Computed properties of FePbGe (P4/mbm)

This crystal was derived from FeSn2 (I4/mcm) by replacing 50% of the Sn by Pb in an ordered pattern, then replacing Sn by Ge, then rearranging the Pb and Ge atoms into a pattern of space group P4/mbm.

How was it computed?
VASP relaxed the cell in r2SCAN, with PBE PAW potentials (Fe, Ge_d, Pb_d), a 500 eV cutoff, Gaussian smearing of 0.1 eV. A copy was also relaxed with PBEsol (VASP).

Computing times, on virtual CPUs of a shared Intel Xeon server
Method | k-points | One run
r2SCAN (VASP) | 6×5×5 | not given
r2SCAN (GPAW) | 6×5×5 | 12 min on 8 CPUs
PBEsol (VASP) | 6×5×5 | not given
MS-PBEl (VASP) | 6×5×5 | not given
rSCAN (VASP) | 6×5×5 | not given
PBEsol+DMFT (w2dynamics) | 6×6×6 | not given
One run is the wall time to compute the 12-atom cell from scratch, at fixed geometry with those k-points, plus any analysis of its bands, orbitals and charges, which differs between methods. DMFT's k-points and times are for primitive cells, which can have fewer atoms, and one run covers its bands and all the iterations of its loop.

r2SCAN tends to overstate a metal's moments. The density of states is a broadened average over interpolated bands, and can be 20% or more from the value at the Fermi level itself. Bulk FePbGe (P4/mbm order) was computed with parallel spins. At its relaxed geometry under PBEsol, one antiparallel start ends about 115 meV per magnetic atom higher, and no other order was tried. That test may not hold for r2SCAN, which finds much larger moments.

Where are the atoms?
The crystal is tetragonal (P4/mbm). Its primitive cell in fractional coordinates:
a, b, c = 5.464, 6.454, 6.454 Å; α, β, γ = 90°, 90°, 90°
Fe 0.2886 0.0158 0
Fe 0.7114 0.5158 0.5
Fe 0.7114 0.0158 0
Fe 0.2886 0.5158 0.5
Pb 0 0.1925 0.6767
Pb 0 0.8391 0.3233
Pb 0 0.6925 0.8233
Pb 0 0.3391 0.1767
Ge 0.5 0.6644 0.1486
Ge 0.5 0.3672 0.8514
Ge 0.5 0.1644 0.3514
Ge 0.5 0.8672 0.6486

What does the calculation predict?
Formation energy (eV/atom): r2SCAN gives 0.303, PBEsol gives 0.185
Spin moment per atom (μB): r2SCAN gives 0.85, PBEsol gives 0.54
Volume per atom (Å³): r2SCAN gives 18.96, PBEsol gives 17.44
Density of states within 0.4 eV of E_F (states/eV per atom): r2SCAN gives 0.56, PBEsol gives 0.71

It has no band gap in r2SCAN, and the states at the Fermi level are mainly Fe d. Dynamical mean-field theory (PBEsol+DMFT in w2dynamics; U = 6.6 eV and J = 0.82 eV on Fe d) describes the paramagnet at 600 K. Such results depend on U and J. The paramagnet is a metal whose quasiparticles are damped, so its mass enhancement is rough. It has a mass enhancement of 4.2 and unscreened d moments of up to 1.7 μB.

What is known of its stability?
At 0 K, the machine-learned potential MACE-MPA-0 finds almost no stiffness against one strain. In r2SCAN another ordering, of space group Pbcm, lies 45 meV/atom lower.